Relaxed structures: Ba2LaTaO6

One point defect at a time was put into Ba2LaTaO6: O vacancy (site 1 of 5); La-on-Ba antisite; Ta interstitial. The perfect cell has 30 atoms. Its lattice was held, and the atoms relaxed.

Ba2LaTaO6 (Pm), relaxed in r2SCAN:
{"group": "Pm", "cell": {"a": 4.069, "b": 7.985, "c": 5.57, "beta": 90.0}, "sites": [["Ba", "2c", 0, 0.2526, 0.8617], ["La", "1b", 0.4998, 0.5, 0.4007], ["O", "1a", 0.4999, 0, 0.0492], ["O", "1a", 0, 0, 0.4068], ["O", "1b", 0.4997, 0.5, 0.9953], ["O", "1b", 0.9998, 0.5, 0.5702], ["O", "2c", 0.4996, 0.2085, 0.545], ["Ta", "1a", 0.5017, 0, 0.3839]]}

Ba2LaTaO6 (started in Pm), relaxed in PBEsol:
{"group": "Pmm2", "cell": {"a": 4.047, "b": 7.936, "c": 5.516}, "sites": [["Ba", "2g", 0, 0.2541, 0.8579], ["La", "1d", 0.5, 0.5, 0.3973], ["O", "1a", 0, 0, 0.4178], ["O", "1b", 0, 0.5, 0.5676], ["O", "1c", 0.5, 0, 0.05], ["O", "1d", 0.5, 0.5, 0.9899], ["O", "2h", 0.5, 0.2117, 0.5469], ["Ta", "1c", 0.5, 0, 0.3874]]}

A neutral O vacancy (site 1 of 5) in Ba2LaTaO6 (Pm), 30-atom cell, relaxed in r2SCAN:
29
Lattice="4.0693 0 5.5705 0 7.9853 0 -8.1387 0 5.5705" pbc="T T T"
O 0.034 7.916 2.019
Ta -1.912 0.004 2.172
La -1.963 4.038 2.363
O -1.897 1.672 3.057
O -4.083 3.954 3.117
O -2.003 6.377 3.134
O 1.903 1.575 3.212
O 0.132 4.15 3.245
Ba -4.071 1.927 4.698
Ba -4.122 5.95 4.812
Ba 0.016 6.003 4.926
Ba 0.047 2.114 4.968
O -6.221 4.024 5.403
O -1.996 4.042 5.531
O 2.116 4.035 5.69
O -6.076 7.737 5.66
O -1.914 0.068 5.889
O 1.849 7.939 5.909
Ta -6.032 0.141 7.503
La -6.154 3.759 7.649
Ta -1.95 0.018 7.743
O -4.126 0.002 7.764
La -2.092 3.991 7.806
O -0.014 0.072 8.053
O -2.086 6.297 8.527
O -2.143 1.683 8.622
O -4.205 4.055 8.643
Ba -4.143 2.011 10.335
Ba -4.039 5.952 10.404

A neutral O vacancy (site 1 of 5) in Ba2LaTaO6 (Pm), 30-atom cell, relaxed in PBEsol:
29
Lattice="4.0466 0 5.5164 0 7.9358 0 -8.0933 0 5.5164" pbc="T T T"
O 0.041 7.852 2.05
Ta -1.924 7.933 2.175
La -1.953 4.008 2.335
O -1.89 1.677 3.047
O -4.062 3.927 3.097
O -1.994 6.308 3.123
O 1.912 1.588 3.183
O 0.133 4.113 3.199
Ba -4.054 1.917 4.641
Ba -4.115 5.913 4.746
Ba 0.048 2.106 4.902
Ba 0.015 5.952 4.864
O -6.198 4.021 5.324
O -1.951 4.023 5.457
O 2.113 4.007 5.616
O -6.056 7.69 5.591
O -1.865 0.077 5.83
O 1.825 7.883 5.86
Ta -6.014 0.145 7.429
La -6.117 3.737 7.555
Ta -1.954 0.018 7.679
La -2.076 3.965 7.717
O -4.099 7.933 7.682
O -0.008 0.063 8.038
O -4.178 4.033 8.546
O -2.079 6.237 8.451
O -2.131 1.691 8.551
Ba -4.12 2.029 10.232
Ba -4.021 5.902 10.291

A neutral La-on-Ba antisite in Ba2LaTaO6 (Pm), 30-atom cell, spin-polarized, relaxed in r2SCAN:
30
Lattice="4.0693 0 5.5705 0 7.9853 0 -8.1387 0 5.5705" pbc="T T T"
O -0.018 0.081 1.54
Ta -2.162 0.025 2.054
La -2.022 3.83 2.154
O 1.893 1.636 2.942
O 1.797 6.344 2.889
O -1.734 6.421 3.028
O -1.893 1.55 3.222
O -0.043 3.999 3.192
O -3.871 3.999 3.41
Ba -3.991 1.873 4.816
La 0.055 5.756 4.785
Ba -3.834 6.118 4.81
Ba 0.018 1.985 4.908
O -6.446 3.896 5.399
O 1.862 4.365 5.452
O -5.696 0.011 5.794
O -1.499 4.335 5.807
O 1.516 7.571 5.804
O -2.007 7.947 6.039
Ta -6.296 0.013 7.548
La -6.215 3.979 7.625
Ta -2.114 7.968 7.894
La -1.924 4.053 8.05
O -4.039 7.956 8.128
O 0.043 0.007 8.169
O -4.153 4.019 8.458
O -1.974 1.702 8.676
O -1.956 6.316 8.804
Ba -4.149 2.003 10.226
Ba -4.256 6.028 10.277

A neutral La-on-Ba antisite in Ba2LaTaO6 (Pm), 30-atom cell, spin-polarized, relaxed in PBEsol:
30
Lattice="4.0466 0 5.5164 0 7.9358 0 -8.0933 0 5.5164" pbc="T T T"
O -0.026 0.061 1.539
Ta -2.136 0.018 2.036
La -2.023 3.832 2.131
O 1.873 1.647 2.911
O 1.796 6.28 2.872
O -1.728 6.354 3.009
O -0.047 3.973 3.147
O -1.895 1.573 3.17
O -3.847 3.976 3.42
La 0.071 5.714 4.728
Ba -3.957 1.842 4.758
Ba 0.012 1.998 4.844
Ba -3.812 6.098 4.754
O -6.476 3.901 5.315
O 1.867 4.322 5.381
O 1.475 7.537 5.746
O -5.644 7.933 5.733
O -1.407 4.273 5.765
O -2.009 7.915 5.98
Ta -6.247 0.007 7.483
La -6.191 3.954 7.524
Ta -2.096 7.923 7.835
La -1.902 4.02 7.982
O 0.038 0.006 8.128
O -4.028 7.911 8.083
O -4.13 3.992 8.334
O -1.968 1.704 8.629
O -1.944 6.259 8.729
Ba -4.144 2.015 10.105
Ba -4.223 5.967 10.155

A neutral Ta interstitial in Ba2LaTaO6 (Pm), 30-atom cell, spin-polarized, relaxed in r2SCAN:
31
Lattice="4.0693 0 5.5705 0 7.9853 0 -8.1387 0 5.5705" pbc="T T T"
Ba 0.166 2.472 0.25
O -0.053 7.964 1.904
Ta -2.003 7.974 2.105
La -2.164 4.083 2.308
O -1.973 1.705 2.911
O -0.017 4.003 2.924
O -2.009 6.339 3.062
O -4.224 3.886 3.241
O 2.061 6.526 3.173
Ba -4.042 1.781 4.636
Ba 0.116 2.054 4.679
Ba -4.195 5.993 4.778
Ba -0.007 5.96 4.814
O -1.842 4.008 5.465
O 1.902 4 5.589
O -6.073 7.938 5.552
O -1.601 7.97 5.728
O -6.279 4.562 5.781
O 1.738 7.939 5.86
O -3.926 7.714 7.292
Ta -6.067 7.948 7.456
Ta -1.885 7.867 7.558
La -2.078 3.956 7.682
La -6.021 4.324 7.998
O -6.274 1.868 8.069
O 0.014 7.941 8.103
Ta -4.194 1.595 8.174
O -2.136 1.561 8.49
O -2.07 6.198 8.451
O -4.07 3.471 8.948
Ba -4.041 6.355 10.488

A neutral Ta interstitial in Ba2LaTaO6 (Pm), 30-atom cell, spin-polarized, relaxed in PBEsol:
31
Lattice="4.0466 0 5.5164 0 7.9358 0 -8.0933 0 5.5164" pbc="T T T"
O -0.063 7.875 1.885
Ta -2.045 7.913 2.08
La -2.151 4.064 2.215
O -1.952 1.72 2.837
O -0.028 3.954 2.852
O -2.02 6.272 3.045
O 2.004 6.465 3.156
O -4.133 3.897 3.307
Ba -3.954 1.759 4.594
Ba 0.098 2.052 4.626
Ba -4.222 6.012 4.714
Ba -0.046 5.924 4.76
O -1.611 3.903 5.497
O 1.956 3.995 5.456
O -6.091 7.861 5.499
O -1.617 0.035 5.649
O -6.282 4.561 5.721
Ba -7.904 2.45 5.756
O 1.711 7.853 5.777
O -3.989 7.668 7.219
Ta -6.081 7.879 7.389
Ta -1.937 7.878 7.482
La -1.998 3.928 7.666
La -5.988 4.281 7.922
O -6.215 1.832 7.954
O 0.008 7.907 8.032
Ta -4.111 1.599 8.082
O -2.104 6.178 8.356
O -2.084 1.583 8.554
O -4.026 3.443 8.83
Ba -4.055 6.298 10.387
